Relaxed structures: Mg12Ag2AlGa

Biaxial strain was applied to Mg12Ag2AlGa in the (001) plane. Positive strain is tensile. Indices refer to the conventional cell of the ordered crystal (Cmmm). On the tetragonal axes of the simpler crystal in which Ga and Al aren't told apart, (001) is of the type {110}. The atoms and the rest of the lattice relaxed, so that the only stress is the imposed one.

Mg12Ag2AlGa (Cmmm), -1% biaxial strain in the (001) plane, relaxed in PBEsol (VASP):
{"group": "Cmmm", "cell": {"a": 6.357, "b": 15.756, "c": 6.481}, "sites": [["Ag", "2a", 0, 0, 0], ["Ag", "2c", 0, 0.5, 0.5], ["Al", "2d", 0, 0, 0.5], ["Ga", "2b", 0, 0.5, 0], ["Mg", "4i", 0, 0.2492, 0], ["Mg", "4j", 0, 0.2489, 0.5], ["Mg", "16r", 0.2472, 0.3888, 0.2476]]}

Mg12Ag2AlGa (Cmmm), -0.5% biaxial strain in the (001) plane, relaxed in PBEsol (VASP):
{"group": "Cmmm", "cell": {"a": 6.389, "b": 15.835, "c": 6.446}, "sites": [["Ag", "2a", 0, 0, 0], ["Ag", "2c", 0, 0.5, 0.5], ["Al", "2d", 0, 0, 0.5], ["Ga", "2b", 0, 0.5, 0], ["Mg", "4i", 0, 0.2492, 0], ["Mg", "4j", 0, 0.2489, 0.5], ["Mg", "16r", 0.2472, 0.3889, 0.2476]]}

Mg12Ag2AlGa (Cmmm), +0.5% biaxial strain in the (001) plane, relaxed in PBEsol (VASP):
{"group": "Cmmm", "cell": {"a": 6.453, "b": 15.994, "c": 6.36}, "sites": [["Ag", "2a", 0, 0, 0], ["Ag", "2c", 0, 0.5, 0.5], ["Al", "2d", 0, 0, 0.5], ["Ga", "2b", 0, 0.5, 0], ["Mg", "4i", 0, 0.2492, 0], ["Mg", "4j", 0, 0.2489, 0.5], ["Mg", "16r", 0.2471, 0.389, 0.2478]]}

Mg12Ag2AlGa (Cmmm), +1% biaxial strain in the (001) plane, relaxed in PBEsol (VASP):
{"group": "Cmmm", "cell": {"a": 6.485, "b": 16.074, "c": 6.307}, "sites": [["Ag", "2a", 0, 0, 0], ["Ag", "2c", 0, 0.5, 0.5], ["Al", "2d", 0, 0, 0.5], ["Ga", "2b", 0, 0.5, 0], ["Mg", "4i", 0, 0.2492, 0], ["Mg", "4j", 0, 0.2489, 0.5], ["Mg", "16r", 0.2471, 0.389, 0.2479]]}

Mg12Ag2AlGa (Cmmm), +1% biaxial strain in the (001) plane, other dimensions held, relaxed in PBEsol (VASP):
{"group": "Cmmm", "cell": {"a": 6.485, "b": 16.074, "c": 6.407}, "sites": [["Ag", "2a", 0, 0, 0], ["Ag", "2c", 0, 0.5, 0.5], ["Al", "2d", 0, 0, 0.5], ["Ga", "2b", 0, 0.5, 0], ["Mg", "4i", 0, 0.2492, 0], ["Mg", "4j", 0, 0.2489, 0.5], ["Mg", "16r", 0.2471, 0.3894, 0.2477]]}
